Mg6MnCoO8 (P4/mmm)

The starting structure is Materials Project mp-1032864.

VASP relaxed the atoms and the lattice in PBE+U, with PBE PAW potentials (O, Mg, Mn_pv, Co), a 520 eV cutoff, Gaussian smearing of 0.05 eV, U = 3.9 eV on Mn d, U = 3.32 eV on Co d and 5×5×3 k-points along the computed cell's own vectors. r2SCAN was run once at that geometry, with no U, from the same starting spins. The spins are collinear and spin–orbit coupling is left out, so no moment has an orbital part. An atom's moment is the part within a sphere round it, so the atoms' moments needn't add up to the cell's. In a test, such moments on V to Ni lay typically 0.2 to 0.4 μB from measured ordered moments. In a test, a search of spin orders like the one below ended with antiparallel spins for three in four known antiferromagnets, and with parallel ones for seven in eight ferromagnets.

Computing times, on virtual CPUs of a shared Intel Xeon server
Method | k-points | Work | Runs | Total CPU time
PBE+U (VASP) | 5×5×3 | 1 cell of 16 atoms, relaxed | 13 | 59 min
r2SCAN (VASP) | 5×5×3 | 1 cell of 16 atoms, fixed geometry | 1 | 25 min
A total includes any relaxation, mostly from another method's geometry, and further runs for band edges, spin states, other properties or references, whose cells and meshes can differ.

The PBE+U formation energy is against the pure elements, each relaxed by the same method but with no U on Mn or Co. It includes the fitted corrections of Wang et al. (2021) that the Materials Project uses: −0.687 eV for each O, −1.668 eV for each Mn and −1.638 eV for each Co. In a test on known compounds, such values lay typically 0.05 eV per atom from measured enthalpies, and over 0.18 in one case of ten. It doesn't show whether the crystal is stable against other compounds.

Property | Method and value
Net spin moment of the 16-atom cell | PBE+U gives 2.00 μB, r2SCAN gives 2.00 μB
Formation energy | PBE+U gives −2.696 eV/atom
Volume | PBE+U gives 9.88 Å³ per atom

In PBE+U the state given has antiparallel spins that don't cancel, and a gap at the computed k-points. Its spins started with sizes of 5 μB on Mn and 4 μB on Co. The crystal was first relaxed from a start with parallel spins, and one other pattern of signs was then tried at that geometry. That lay 28 meV per atom of Co or Mn below the first state, so it was relaxed in its turn and was taken further. The first had parallel spins, with a net moment of 7.63 μB for this cell. An order that wasn't tried may lie lower. While the symmetry was kept, the lowest of these states had partly filled d levels and no gap. So it was relaxed again with no symmetry, which lets the d orbitals fill otherwise. That lowered it by 41 meV per atom, and gave the structure and values here. The orders weren't compared again. Any distortions of under 0.02 Å were then averaged out.

The crystal is tetragonal (P4/mmm). Its 16-atom cell in POSCAR format:
Mg6MnCoO8
1.0
4.2948 0 0
0 4.2948 0
0 0 8.5718
O Mg Mn Co
8 6 1 1
Direct
0.0002 0.9982 0.2543
0.0002 0.9982 0.743
0.5002 0.4982 0.2488
0.5002 0.4982 0.7485
0.0002 0.4982 0.9987
0.0002 0.4982 0.4987
0.5002 0.9982 0.9987
0.5002 0.9982 0.4987
0.5002 0.4982 0.9987
0.5002 0.4982 0.4987
0.0002 0.4982 0.2519
0.0002 0.4982 0.7454
0.5002 0.9982 0.2519
0.5002 0.9982 0.7454
0.0002 0.9982 0.9987
0.0002 0.9982 0.4987

Spin moments in μB, in the same order of atoms:
PBE+U: −0.01 −0.01 0.00 0.00 0.06 −0.07 0.06 −0.07 0.00 0.00 0.00 0.00 0.00 0.00 4.57 −2.70
r2SCAN: 0.01 0.01 0.00 0.00 0.06 −0.08 0.06 −0.08 0.00 0.00 0.00 0.00 0.00 0.00 4.40 −2.55